Relaxed structures from a DFT study of interstitial Cr in HfO2 (Pca21)

They can include metastable forms and reference structures, such as a clean host or a free molecule. Learned potentials proposed many of the starting structures, and made any amorphous part.

A periodic cell (1 Cr, 32 Hf and 64 O atoms, charge +2, net moment 2 μB), relaxed in DD-RSH-CAM:
97
Lattice="10.4923 0 0 5.2462 -10.0601 0 5.2462 0 -10.1175" pbc="T T T"
Hf 10.672 -8.862 -10.071
Hf 16.243 -8.881 -10.071
Hf 18.563 -6.159 -10.105
Hf 15.923 -3.854 -10.114
Hf 10.669 -3.829 -10.106
Hf 8.075 -1.297 -10.09
Hf 13.373 -1.205 -10.099
Cr 13.751 -8.653 -9.894
O 14.858 -9.979 -8.958
O 12.347 -9.867 -9.007
O 20.01 -9.987 -8.816
O 11.903 -5.183 -8.838
O 17.159 -5.172 -8.836
O 14.53 -4.868 -8.849
O 9.288 -4.82 -8.839
O 12.177 -0.091 -8.83
O 13.784 -7.303 -8.43
O 8.606 -7.213 -8.355
O 6.03 -2.745 -8.4
O 16.535 -7.833 -8.301
O 11.235 -2.818 -8.345
O 8.606 -2.191 -8.314
O 13.855 -2.235 -8.301
O 11.179 -7.839 -8.236
Hf 10.291 -6.183 -7.561
Hf 15.577 -6.205 -7.59
Hf 7.702 -3.849 -7.568
Hf 10.356 -1.197 -7.552
Hf 18.265 -8.826 -7.48
Hf 12.921 -3.856 -7.546
Hf 5.023 -1.284 -7.457
Hf 12.861 -8.745 -7.293
O 6.384 -0.131 -6.355
O 9.024 -9.932 -6.261
O 14.274 -9.915 -6.338
O 6.42 -5.225 -6.316
O 11.677 -5.214 -6.298
O 14.317 -4.862 -6.319
O 9.04 -4.85 -6.298
O 11.66 -0.157 -6.321
O 14.884 -7.287 -5.915
O 7.095 -7.867 -5.75
O 9.692 -7.247 -5.816
O 12.346 -2.855 -5.796
O 7.076 -2.824 -5.831
O 9.735 -2.203 -5.794
O 4.461 -2.226 -5.738
O 12.289 -7.834 -5.611
Hf 15.852 -8.884 -5.076
Hf 10.562 -8.886 -4.984
Hf 8.017 -6.2 -5.021
Hf 13.273 -6.151 -5.003
Hf 5.401 -3.884 -5.023
Hf 10.62 -3.861 -5.023
Hf 8.012 -1.204 -5.047
Hf 13.217 -1.214 -5.014
O 9.217 -9.895 -3.762
O 14.493 -9.878 -3.806
O 6.644 -5.194 -3.78
O 11.87 -5.23 -3.764
O 9.269 -4.874 -3.774
O 14.509 -4.855 -3.784
O 6.614 -0.194 -3.822
O 11.841 -0.195 -3.815
O 5.93 -7.87 -3.301
O 8.586 -7.231 -3.267
O 13.847 -7.208 -3.277
O 5.955 -2.836 -3.259
O 11.201 -2.845 -3.268
O 8.577 -2.175 -3.283
O 11.164 -7.931 -3.186
O 3.319 -2.185 -3.24
Hf 7.632 -8.907 -2.617
Hf 12.97 -8.904 -2.57
Hf 5.074 -6.21 -2.497
Hf 10.317 -6.235 -2.498
Hf 12.927 -3.863 -2.523
Hf 7.696 -3.823 -2.527
Hf 5.069 -1.177 -2.519
Hf 10.319 -1.159 -2.518
O 8.969 -9.869 -1.262
O 6.462 -5.166 -1.264
O 3.838 -4.832 -1.264
O 9.102 -4.832 -1.276
O 6.516 -0.221 -1.278
O 1.169 -0.144 -1.27
O 14.334 -9.856 -1.245
O 11.69 -5.231 -1.242
O 7.153 -7.762 -0.818
O 12.516 -7.824 -0.809
O 1.906 -2.884 -0.753
O 4.547 -2.176 -0.755
O 9.801 -2.198 -0.766
O 4.586 -7.167 -0.705
O 7.187 -2.859 -0.715
O 9.75 -7.284 -0.638
Hf 8.01 -6.027 -0.025

A periodic cell (1 Cr, 32 Hf and 64 O atoms, charge +1, net moment 1 μB), relaxed in DD-RSH-CAM:
97
Lattice="10.4923 0 0 5.2462 -10.0601 0 5.2462 0 -10.1175" pbc="T T T"
Hf 10.662 -8.862 -10.083
Hf 16.129 -8.891 -10.062
Hf 18.545 -6.175 -10.107
Hf 10.665 -3.841 -10.101
Hf 15.922 -3.843 -10.115
Hf 8.088 -1.271 -10.085
Hf 13.343 -1.194 -10.098
Cr 13.642 -8.652 -9.87
O 12.218 -9.981 -8.965
O 14.771 -9.984 -8.895
O 19.933 -9.946 -8.817
O 11.902 -5.189 -8.836
O 17.153 -5.179 -8.838
O 9.287 -4.837 -8.842
O 14.534 -4.837 -8.847
O 12.097 -0.129 -8.821
O 13.794 -7.239 -8.385
O 6.021 -2.765 -8.377
O 11.185 -7.848 -8.27
O 16.512 -7.847 -8.304
O 8.598 -7.213 -8.345
O 11.235 -2.83 -8.337
O 8.617 -2.21 -8.312
O 13.85 -2.212 -8.298
Hf 10.308 -6.193 -7.567
Hf 15.568 -6.201 -7.588
Hf 7.705 -3.856 -7.567
Hf 12.933 -3.854 -7.554
Hf 18.252 -8.849 -7.512
Hf 5.04 -1.248 -7.49
Hf 10.365 -1.201 -7.544
Hf 12.904 -8.816 -7.392
O 9.046 -9.914 -6.274
O 14.302 -9.91 -6.312
O 6.429 -5.219 -6.316
O 11.685 -5.208 -6.303
O 9.053 -4.85 -6.303
O 14.319 -4.858 -6.317
O 6.408 -0.155 -6.336
O 11.681 -0.165 -6.312
O 14.949 -7.254 -5.868
O 7.126 -7.874 -5.766
O 9.725 -7.234 -5.81
O 7.109 -2.835 -5.811
O 12.366 -2.848 -5.795
O 4.488 -2.213 -5.765
O 9.753 -2.199 -5.78
O 12.329 -7.844 -5.672
Hf 15.874 -8.881 -5.067
Hf 10.607 -8.88 -5.007
Hf 8.027 -6.203 -5.031
Hf 13.279 -6.177 -5.018
Hf 5.41 -3.876 -5.028
Hf 10.638 -3.864 -5.024
Hf 8.026 -1.197 -5.037
Hf 13.243 -1.198 -5.021
O 9.248 -9.889 -3.767
O 14.513 -9.877 -3.79
O 6.658 -5.194 -3.783
O 11.893 -5.219 -3.772
O 9.28 -4.869 -3.776
O 14.528 -4.859 -3.783
O 6.637 -0.184 -3.807
O 11.873 -0.186 -3.806
O 5.943 -7.866 -3.31
O 8.59 -7.224 -3.277
O 13.844 -7.21 -3.269
O 5.964 -2.832 -3.266
O 11.206 -2.842 -3.265
O 3.332 -2.19 -3.256
O 8.582 -2.173 -3.267
O 11.183 -7.908 -3.217
Hf 7.654 -8.89 -2.587
Hf 12.963 -8.894 -2.546
Hf 5.079 -6.215 -2.497
Hf 10.312 -6.234 -2.495
Hf 12.936 -3.861 -2.522
Hf 7.698 -3.827 -2.522
Hf 5.075 -1.174 -2.517
Hf 10.328 -1.158 -2.514
O 9.001 -9.886 -1.252
O 6.449 -5.158 -1.266
O 3.826 -4.842 -1.262
O 9.098 -4.826 -1.271
O 6.497 -0.214 -1.267
O 1.172 -0.131 -1.278
O 14.324 -9.858 -1.241
O 11.684 -5.222 -1.246
O 7.078 -7.731 -0.861
O 12.456 -7.831 -0.792
O 1.904 -2.867 -0.757
O 4.555 -2.196 -0.762
O 9.71 -7.278 -0.687
O 4.542 -7.182 -0.717
O 7.185 -2.855 -0.714
O 9.799 -2.179 -0.748
Hf 8.019 -6.061 -0.013

A periodic cell (1 Cr, 32 Hf and 64 O atoms), relaxed in DD-RSH-CAM:
97
Lattice="10.4923 0 0 5.2462 -10.0601 0 5.2462 0 -10.1175" pbc="T T T"
Hf 10.685 -8.859 -10.087
Hf 16.081 -8.898 -10.06
Hf 18.532 -6.188 -10.105
Hf 13.243 -6.126 -10.095
Hf 10.657 -3.842 -10.093
Hf 15.904 -3.849 -10.116
Hf 8.075 -1.254 -10.101
Hf 13.332 -1.181 -10.103
Cr 13.656 -8.62 -9.902
O 12.187 -10.003 -8.971
O 14.73 -9.966 -8.866
O 19.915 -9.929 -8.825
O 11.884 -5.195 -8.819
O 17.147 -5.178 -8.835
O 9.277 -4.835 -8.836
O 14.533 -4.82 -8.832
O 12.065 -0.153 -8.813
O 13.844 -7.216 -8.353
O 6.015 -2.765 -8.376
O 11.183 -7.84 -8.276
O 16.515 -7.843 -8.308
O 8.595 -7.208 -8.334
O 11.231 -2.835 -8.326
O 8.614 -2.206 -8.317
O 13.845 -2.2 -8.295
Hf 10.307 -6.187 -7.563
Hf 15.571 -6.195 -7.581
Hf 7.703 -3.851 -7.567
Hf 12.937 -3.852 -7.555
Hf 18.242 -8.855 -7.532
Hf 12.924 -8.822 -7.45
Hf 5.043 -1.236 -7.501
Hf 10.362 -1.192 -7.548
O 9.053 -9.904 -6.287
O 14.309 -9.905 -6.309
O 6.437 -5.208 -6.306
O 11.687 -5.204 -6.297
O 14.318 -4.854 -6.305
O 9.054 -4.847 -6.299
O 6.419 -0.158 -6.345
O 11.69 -0.168 -6.308
O 7.135 -7.872 -5.785
O 9.739 -7.223 -5.802
O 14.973 -7.241 -5.846
O 7.117 -2.831 -5.811
O 12.378 -2.846 -5.787
O 4.5 -2.208 -5.774
O 9.761 -2.197 -5.778
O 12.349 -7.844 -5.695
Hf 15.887 -8.88 -5.063
Hf 10.625 -8.878 -5.022
Hf 8.03 -6.21 -5.027
Hf 13.286 -6.187 -5.016
Hf 5.414 -3.873 -5.018
Hf 10.646 -3.862 -5.021
Hf 8.031 -1.188 -5.041
Hf 13.254 -1.186 -5.02
O 9.275 -9.901 -3.786
O 14.519 -9.88 -3.79
O 6.673 -5.196 -3.774
O 11.905 -5.216 -3.77
O 9.289 -4.871 -3.773
O 14.547 -4.869 -3.772
O 6.65 -0.18 -3.81
O 11.883 -0.19 -3.794
O 5.941 -7.865 -3.334
O 8.595 -7.237 -3.286
O 13.844 -7.213 -3.261
O 5.971 -2.833 -3.266
O 11.204 -2.847 -3.261
O 3.339 -2.203 -3.267
O 8.58 -2.178 -3.267
O 11.191 -7.904 -3.23
Hf 7.659 -8.89 -2.532
Hf 12.959 -8.891 -2.536
Hf 5.093 -6.228 -2.486
Hf 10.3 -6.24 -2.487
Hf 12.941 -3.864 -2.517
Hf 7.701 -3.836 -2.5
Hf 5.077 -1.172 -2.519
Hf 10.325 -1.162 -2.521
O 9.025 -9.926 -1.274
O 6.421 -5.135 -1.262
O 3.808 -4.852 -1.254
O 9.087 -4.845 -1.26
O 1.164 -0.152 -1.279
O 6.502 -0.221 -1.272
O 14.33 -9.858 -1.245
O 11.676 -5.221 -1.243
O 7.029 -7.695 -0.94
O 12.443 -7.833 -0.793
O 1.893 -2.864 -0.761
O 4.548 -2.208 -0.764
O 9.713 -7.281 -0.714
O 4.527 -7.186 -0.707
O 7.18 -2.847 -0.705
O 9.786 -2.184 -0.749

A periodic cell (1 Cr, 32 Hf and 64 O atoms, charge +2, net moment 4 μB), relaxed in DD-RSH-CAM:
97
Lattice="10.4923 0 0 5.2462 -10.0601 0 5.2462 0 -10.1175" pbc="T T T"
Hf 10.607 -8.869 -10.08
Hf 16.246 -8.856 -10.088
Hf 18.574 -6.146 -10.104
Hf 15.924 -3.86 -10.111
Hf 10.657 -3.815 -10.101
Hf 8.01 -1.302 -10.059
Hf 13.335 -1.207 -10.101
Cr 13.7 -8.63 -9.902
O 14.68 -9.912 -8.871
O 17.157 -5.197 -8.852
O 14.525 -4.861 -8.853
O 19.837 -9.896 -8.82
O 11.903 -5.16 -8.842
O 9.292 -4.835 -8.847
O 6.731 -0.151 -8.802
O 12.037 -0.133 -8.836
O 13.763 -7.295 -8.431
O 11.189 -7.874 -8.286
O 16.524 -7.849 -8.304
O 8.604 -7.204 -8.337
O 5.995 -2.83 -8.347
O 11.231 -2.81 -8.331
O 8.605 -2.206 -8.311
O 13.861 -2.193 -8.311
Hf 10.31 -6.202 -7.563
Hf 15.575 -6.208 -7.593
Hf 7.698 -3.87 -7.563
Hf 5.09 -1.192 -7.56
Hf 18.257 -8.859 -7.513
Hf 12.94 -3.825 -7.545
Hf 10.341 -1.185 -7.549
Hf 12.85 -8.864 -7.359
O 9.067 -9.903 -6.277
O 14.288 -9.918 -6.305
O 6.431 -5.226 -6.33
O 11.692 -5.209 -6.313
O 9.062 -4.863 -6.31
O 14.322 -4.862 -6.333
O 6.403 -0.168 -6.266
O 11.686 -0.169 -6.324
O 14.945 -7.263 -5.893
O 7.136 -7.887 -5.752
O 9.739 -7.231 -5.802
O 7.136 -2.862 -5.79
O 12.382 -2.857 -5.782
O 4.512 -2.204 -5.792
O 9.762 -2.195 -5.786
O 12.333 -7.86 -5.694
Hf 15.874 -8.886 -5.076
Hf 5.403 -3.863 -5.057
Hf 10.599 -8.879 -4.978
Hf 8.028 -6.204 -5.033
Hf 13.281 -6.172 -5.038
Hf 10.638 -3.864 -5.033
Hf 8.025 -1.208 -5.021
Hf 13.275 -1.207 -5.041
O 9.248 -9.892 -3.751
O 14.522 -9.879 -3.788
O 6.646 -5.202 -3.79
O 11.892 -5.223 -3.788
O 9.269 -4.858 -3.786
O 14.516 -4.851 -3.802
O 6.644 -0.187 -3.783
O 11.872 -0.203 -3.811
O 5.945 -7.873 -3.303
O 8.601 -7.228 -3.271
O 13.853 -7.207 -3.288
O 11.205 -2.853 -3.256
O 5.961 -2.83 -3.268
O 3.343 -2.186 -3.255
O 11.202 -7.905 -3.201
O 8.592 -2.166 -3.247
Hf 7.643 -8.897 -2.626
Hf 12.991 -8.903 -2.57
Hf 5.079 -6.201 -2.523
Hf 10.331 -6.221 -2.508
Hf 12.937 -3.869 -2.544
Hf 7.692 -3.829 -2.55
Hf 5.073 -1.188 -2.509
Hf 10.337 -1.167 -2.506
O 6.455 -5.157 -1.271
O 11.716 -5.221 -1.26
O 3.849 -4.819 -1.272
O 9.104 -4.797 -1.284
O 6.501 -0.203 -1.269
O 8.969 -9.851 -1.228
O 14.329 -9.868 -1.248
O 1.183 -0.113 -1.248
O 12.517 -7.849 -0.767
O 7.132 -7.73 -0.82
O 1.904 -2.881 -0.754
O 4.566 -7.175 -0.73
O 9.82 -7.202 -0.679
O 7.174 -2.858 -0.722
O 9.815 -2.167 -0.716
O 4.53 -2.15 -0.727
Hf 7.997 -5.97 -0.029

A periodic cell (1 Cr, 32 Hf and 64 O atoms, net moment 2 μB), relaxed in DD-RSH-CAM:
97
Lattice="10.4923 0 0 5.2462 -10.0601 0 5.2462 0 -10.1175" pbc="T T T"
Hf 18.58 -6.173 -10.106
Hf 10.637 -3.792 -10.097
Hf 15.932 -3.84 -10.101
Hf 13.329 -1.155 -10.108
Hf 10.776 -8.874 -10.022
Hf 16.204 -8.854 -10.026
Cr 13.782 -8.531 -9.982
Hf 7.984 -1.175 -10.047
O 14.589 -9.922 -8.858
O 17.149 -5.238 -8.86
O 14.505 -4.839 -8.86
O 19.777 -9.867 -8.838
O 11.891 -5.19 -8.847
O 9.287 -4.835 -8.845
O 11.978 -0.225 -8.781
O 6.529 -0.426 -8.723
O 13.789 -7.277 -8.455
O 16.522 -7.878 -8.255
O 8.587 -7.196 -8.314
O 5.921 -2.948 -8.253
O 11.197 -2.856 -8.296
O 8.581 -2.215 -8.296
O 13.825 -2.201 -8.312
O 11.159 -7.915 -8.23
Hf 12.836 -8.986 -7.554
Hf 10.308 -6.199 -7.562
Hf 15.551 -6.207 -7.607
Hf 7.685 -3.874 -7.567
Hf 12.927 -3.846 -7.554
Hf 5.032 -1.23 -7.551
Hf 10.332 -1.182 -7.562
Hf 18.261 -8.891 -7.531
O 9.079 -9.921 -6.29
O 14.308 -9.909 -6.327
O 6.434 -5.249 -6.321
O 11.687 -5.21 -6.311
O 9.067 -4.866 -6.316
O 14.31 -4.88 -6.336
O 6.424 -0.208 -6.26
O 11.696 -0.185 -6.31
O 14.997 -7.235 -5.865
O 12.383 -7.882 -5.768
O 9.759 -7.225 -5.798
O 7.156 -2.881 -5.757
O 12.392 -2.861 -5.777
O 9.773 -2.188 -5.773
O 7.176 -7.916 -5.734
O 4.502 -2.223 -5.749
Hf 15.879 -8.889 -5.093
Hf 10.664 -8.875 -5.024
Hf 8.038 -6.21 -5.04
Hf 13.281 -6.22 -5.046
Hf 5.411 -3.879 -5.042
Hf 10.648 -3.858 -5.031
Hf 8.027 -1.185 -5.04
Hf 13.277 -1.204 -5.029
O 9.265 -9.873 -3.782
O 14.531 -9.876 -3.806
O 6.667 -5.199 -3.782
O 11.917 -5.208 -3.791
O 9.282 -4.851 -3.792
O 14.537 -4.856 -3.787
O 6.656 -0.176 -3.772
O 11.875 -0.199 -3.808
O 5.948 -7.868 -3.322
O 11.225 -7.874 -3.257
O 8.62 -7.211 -3.281
O 13.867 -7.211 -3.282
O 5.946 -2.818 -3.252
O 11.204 -2.847 -3.249
O 3.331 -2.164 -3.234
O 8.591 -2.15 -3.245
Hf 7.66 -8.878 -2.649
Hf 12.992 -8.894 -2.545
Hf 5.094 -6.216 -2.497
Hf 10.346 -6.207 -2.512
Hf 12.941 -3.852 -2.518
Hf 7.682 -3.799 -2.544
Hf 5.066 -1.151 -2.492
Hf 10.332 -1.15 -2.501
O 14.342 -9.877 -1.276
O 8.992 -9.829 -1.274
O 11.713 -5.179 -1.269
O 6.443 -5.113 -1.273
O 3.844 -4.824 -1.262
O 9.103 -4.744 -1.297
O 6.51 -0.193 -1.26
O 1.217 -0.129 -1.263
O 7.155 -7.667 -0.914
O 12.494 -7.799 -0.821
O 4.596 -7.183 -0.697
O 9.824 -7.121 -0.7
O 1.899 -2.841 -0.721
O 7.162 -2.831 -0.71
O 9.81 -2.151 -0.701
O 4.518 -2.125 -0.712
Hf 8.016 -5.957 -0.054

A periodic cell (1 Cr, 32 Hf and 64 O atoms, charge +1, net moment 3 μB), relaxed in DD-RSH-CAM:
97
Lattice="10.4923 0 0 5.2462 -10.0601 0 5.2462 0 -10.1175" pbc="T T T"
Hf 10.652 -8.869 -10.076
Hf 16.174 -8.87 -10.068
Hf 18.559 -6.166 -10.113
Hf 10.655 -3.822 -10.1
Hf 15.923 -3.848 -10.109
Hf 8.021 -1.259 -10.053
Hf 13.322 -1.181 -10.105
Cr 13.758 -8.589 -9.898
O 17.15 -5.213 -8.857
O 14.521 -4.855 -8.857
O 9.289 -4.843 -8.851
O 14.63 -9.949 -8.844
O 19.811 -9.882 -8.832
O 11.9 -5.185 -8.849
O 6.662 -0.235 -8.776
O 12.005 -0.183 -8.808
O 13.776 -7.288 -8.407
O 11.174 -7.894 -8.277
O 16.511 -7.866 -8.289
O 8.59 -7.203 -8.33
O 5.968 -2.869 -8.312
O 11.218 -2.839 -8.317
O 8.599 -2.224 -8.307
O 13.85 -2.194 -8.312
Hf 10.31 -6.201 -7.571
Hf 15.57 -6.211 -7.596
Hf 7.694 -3.877 -7.569
Hf 12.938 -3.838 -7.559
Hf 5.076 -1.196 -7.568
Hf 18.245 -8.875 -7.532
Hf 10.342 -1.191 -7.549
Hf 12.842 -8.905 -7.42
O 9.066 -9.907 -6.288
O 14.29 -9.913 -6.303
O 6.434 -5.232 -6.329
O 11.693 -5.211 -6.317
O 9.067 -4.864 -6.317
O 14.319 -4.865 -6.334
O 6.405 -0.178 -6.264
O 11.686 -0.174 -6.31
O 14.974 -7.245 -5.867
O 7.149 -7.895 -5.753
O 9.752 -7.224 -5.801
O 7.149 -2.868 -5.779
O 12.388 -2.856 -5.786
O 4.515 -2.203 -5.782
O 9.769 -2.192 -5.773
O 12.354 -7.868 -5.728
Hf 15.879 -8.886 -5.072
Hf 5.407 -3.863 -5.056
Hf 10.617 -8.876 -4.993
Hf 8.034 -6.207 -5.04
Hf 13.285 -6.186 -5.041
Hf 10.647 -3.863 -5.036
Hf 8.027 -1.199 -5.021
Hf 13.278 -1.204 -5.038
O 9.258 -9.885 -3.76
O 14.528 -9.877 -3.787
O 6.654 -5.2 -3.792
O 11.907 -5.21 -3.793
O 9.275 -4.852 -3.792
O 14.528 -4.85 -3.799
O 6.65 -0.176 -3.781
O 11.88 -0.198 -3.801
O 5.95 -7.871 -3.305
O 8.605 -7.221 -3.28
O 13.858 -7.206 -3.288
O 5.959 -2.822 -3.268
O 11.206 -2.848 -3.254
O 3.341 -2.181 -3.25
O 11.209 -7.886 -3.231
O 8.593 -2.156 -3.238
Hf 7.656 -8.889 -2.614
Hf 12.981 -8.889 -2.55
Hf 5.085 -6.202 -2.517
Hf 10.333 -6.209 -2.51
Hf 12.941 -3.86 -2.533
Hf 7.688 -3.819 -2.546
Hf 5.077 -1.172 -2.501
Hf 10.339 -1.159 -2.501
O 14.343 -9.858 -1.253
O 11.712 -5.196 -1.267
O 6.454 -5.147 -1.277
O 3.846 -4.827 -1.272
O 9.104 -4.761 -1.292
O 6.51 -0.209 -1.27
O 8.999 -9.846 -1.236
O 1.205 -0.121 -1.241
O 7.127 -7.724 -0.851
O 12.487 -7.823 -0.799
O 4.568 -7.181 -0.721
O 9.803 -7.137 -0.702
O 1.908 -2.864 -0.737
O 7.17 -2.849 -0.716
O 4.53 -2.153 -0.725
O 9.816 -2.15 -0.705
Hf 8.021 -6 -0.048

A periodic cell (32 Hf and 64 O atoms), relaxed in DD-RSH-CAM:
96
Lattice="10.4923 0 0 5.2462 -10.0601 0 5.2462 0 -10.1175" pbc="T T T"
Hf 10.655 -8.883 -10.115
Hf 15.9 -8.882 -10.113
Hf 13.274 -6.211 -10.115
Hf 18.526 -6.208 -10.115
Hf 15.899 -3.855 -10.113
Hf 10.654 -3.85 -10.116
Hf 8.032 -1.177 -10.113
O 14.536 -9.888 -8.859
O 19.782 -9.888 -8.86
O 11.912 -5.201 -8.861
O 17.157 -5.206 -8.86
O 9.291 -4.854 -8.857
O 14.534 -4.859 -8.858
O 6.663 -0.177 -8.859
O 11.914 -0.176 -8.86
O 11.206 -7.874 -8.337
O 16.452 -7.875 -8.334
O 8.587 -7.216 -8.339
O 13.831 -7.218 -8.338
O 5.959 -2.847 -8.334
O 11.207 -2.843 -8.336
O 8.583 -2.186 -8.334
O 13.83 -2.186 -8.334
Hf 12.942 -8.883 -7.587
Hf 18.195 -8.882 -7.589
Hf 10.322 -6.206 -7.586
Hf 15.565 -6.208 -7.585
Hf 7.693 -3.854 -7.586
Hf 12.941 -3.852 -7.585
Hf 5.075 -1.178 -7.584
Hf 10.318 -1.181 -7.588
O 9.069 -9.885 -6.334
O 14.315 -9.881 -6.332
O 6.439 -5.206 -6.331
O 11.686 -5.204 -6.329
O 9.063 -4.855 -6.33
O 14.309 -4.857 -6.331
O 6.445 -0.179 -6.33
O 11.687 -0.184 -6.327
O 7.144 -7.878 -5.809
O 12.388 -7.878 -5.807
O 9.767 -7.215 -5.808
O 15.016 -7.216 -5.806
O 7.145 -2.851 -5.8
O 12.393 -2.847 -5.801
O 4.522 -2.187 -5.803
O 9.769 -2.186 -5.807
Hf 10.653 -8.886 -5.059
Hf 15.896 -8.889 -5.061
Hf 8.031 -6.207 -5.056
Hf 13.278 -6.211 -5.059
Hf 5.408 -3.855 -5.055
Hf 10.655 -3.854 -5.055
Hf 8.034 -1.176 -5.06
Hf 13.282 -1.181 -5.056
O 9.287 -9.89 -3.802
O 14.532 -9.888 -3.799
O 6.665 -5.206 -3.798
O 11.913 -5.206 -3.801
O 9.289 -4.858 -3.799
O 14.533 -4.86 -3.8
O 6.661 -0.176 -3.8
O 11.91 -0.18 -3.806
O 5.956 -7.878 -3.28
O 11.204 -7.877 -3.276
O 8.58 -7.219 -3.279
O 13.825 -7.213 -3.275
O 5.955 -2.85 -3.272
O 11.201 -2.852 -3.269
O 3.335 -2.187 -3.272
O 8.578 -2.186 -3.279
Hf 7.69 -8.887 -2.531
Hf 12.94 -8.883 -2.526
Hf 5.072 -6.211 -2.528
Hf 10.319 -6.208 -2.529
Hf 7.697 -3.854 -2.528
Hf 12.941 -3.855 -2.526
Hf 5.071 -1.18 -2.526
Hf 10.315 -1.178 -2.528
O 9.061 -9.885 -1.272
O 14.305 -9.887 -1.271
O 6.434 -5.202 -1.272
O 11.681 -5.202 -1.27
O 3.814 -4.856 -1.269
O 9.057 -4.86 -1.269
O 1.19 -0.179 -1.272
O 6.436 -0.173 -1.269
O 7.142 -7.875 -0.752
O 12.388 -7.874 -0.747
O 4.522 -7.218 -0.747
O 9.766 -7.217 -0.749
O 1.897 -2.845 -0.745
O 7.145 -2.845 -0.749
O 4.52 -2.183 -0.745
O 9.77 -2.187 -0.747
Hf 8.035 -1.181 0.001

A periodic cell (1 Cr, 32 Hf and 64 O atoms, charge +2, net moment 4 μB), relaxed in HSE06:
97
Lattice="10.4923 0 0 5.2462 -10.0601 0 5.2462 0 -10.1175" pbc="T T T"
Hf 10.612 -8.873 -10.082
Hf 16.246 -8.861 -10.092
Hf 18.576 -6.143 -10.112
Hf 10.66 -3.816 -10.113
Hf 8.011 -1.291 -10.06
Hf 13.339 -1.206 -10.104
Cr 13.707 -8.604 -9.909
O 14.674 -9.897 -8.877
O 17.151 -5.21 -8.854
O 14.517 -4.849 -8.857
O 19.83 -9.885 -8.82
O 11.896 -5.175 -8.847
O 9.286 -4.819 -8.849
O 6.714 -0.17 -8.797
O 12.032 -0.149 -8.832
O 13.759 -7.293 -8.436
O 11.184 -7.882 -8.277
O 16.517 -7.864 -8.298
O 8.594 -7.196 -8.329
O 5.988 -2.84 -8.34
O 11.221 -2.82 -8.324
O 8.593 -2.191 -8.298
O 13.852 -2.188 -8.3
Hf 10.309 -6.198 -7.572
Hf 15.573 -6.208 -7.603
Hf 7.696 -3.873 -7.568
Hf 12.937 -3.831 -7.554
Hf 5.087 -1.195 -7.563
Hf 10.343 -1.181 -7.557
Hf 18.257 -8.864 -7.518
Hf 12.845 -8.874 -7.369
O 9.075 -9.895 -6.276
O 14.297 -9.909 -6.311
O 6.438 -5.243 -6.335
O 11.703 -5.224 -6.317
O 9.071 -4.851 -6.315
O 14.331 -4.855 -6.338
O 6.411 -0.181 -6.263
O 11.695 -0.182 -6.323
O 14.953 -7.259 -5.889
O 9.752 -7.222 -5.793
O 7.145 -2.87 -5.78
O 12.391 -2.868 -5.773
O 4.52 -2.195 -5.782
O 9.775 -2.187 -5.778
O 7.145 -7.896 -5.742
O 12.343 -7.872 -5.684
Hf 15.879 -8.89 -5.082
Hf 5.404 -3.868 -5.063
Hf 10.6 -8.885 -4.983
Hf 8.032 -6.203 -5.041
Hf 13.286 -6.172 -5.045
Hf 10.64 -3.869 -5.042
Hf 8.028 -1.207 -5.027
Hf 13.275 -1.205 -5.044
O 14.517 -9.87 -3.793
O 6.637 -5.213 -3.797
O 11.88 -5.238 -3.793
O 9.259 -4.848 -3.789
O 14.508 -4.842 -3.805
O 6.637 -0.199 -3.782
O 11.866 -0.214 -3.81
O 9.238 -9.881 -3.749
O 5.932 -7.88 -3.296
O 8.589 -7.215 -3.258
O 13.842 -7.199 -3.277
O 5.947 -2.838 -3.26
O 11.192 -7.916 -3.188
O 11.193 -2.864 -3.247
O 3.33 -2.177 -3.241
O 8.582 -2.156 -3.238
Hf 7.637 -8.896 -2.626
Hf 12.988 -8.905 -2.575
Hf 12.932 -3.872 -2.552
Hf 7.688 -3.83 -2.559
Hf 5.075 -6.199 -2.528
Hf 10.328 -6.218 -2.516
Hf 5.07 -1.183 -2.511
Hf 10.336 -1.165 -2.512
O 6.46 -5.161 -1.28
O 11.725 -5.233 -1.264
O 3.856 -4.806 -1.275
O 9.115 -4.781 -1.29
O 6.51 -0.215 -1.268
O 14.334 -9.858 -1.248
O 8.982 -9.827 -1.223
O 1.192 -0.122 -1.246
O 12.528 -7.853 -0.764
O 7.127 -7.727 -0.82
O 4.576 -7.167 -0.717
O 9.824 -7.19 -0.667
O 1.915 -2.884 -0.748
O 7.182 -2.863 -0.716
O 9.827 -2.158 -0.707
O 4.538 -2.136 -0.715
Hf 8.003 -5.966 -0.04
Hf 10.682 -3.862 -0.002
